Relaxed structures: In2Al2PAs3

In In2Al2PAs3, every Al atom was replaced by B or Sb. Each began in the structure of In2Al2PAs3, and the atoms and the lattice relaxed within its symmetry.

In2Sb2PAs3 (Pmm2), held on the lattice of In2Al2PAs3, relaxed in PBEsol (VASP):
{"group": "Pmm2", "cell": {"a": 4.114, "b": 8.256, "c": 5.814}, "sites": [["As", "1a", 0, 0, 0.6567], ["As", "2h", 0.5, 0.3237, 0.2332], ["In", "2g", 0, 0.1989, 0.006], ["P", "1b", 0, 0.5, 0.8764], ["Sb", "1c", 0.5, 0, 0.3651], ["Sb", "1d", 0.5, 0.5, 0.6234]]}
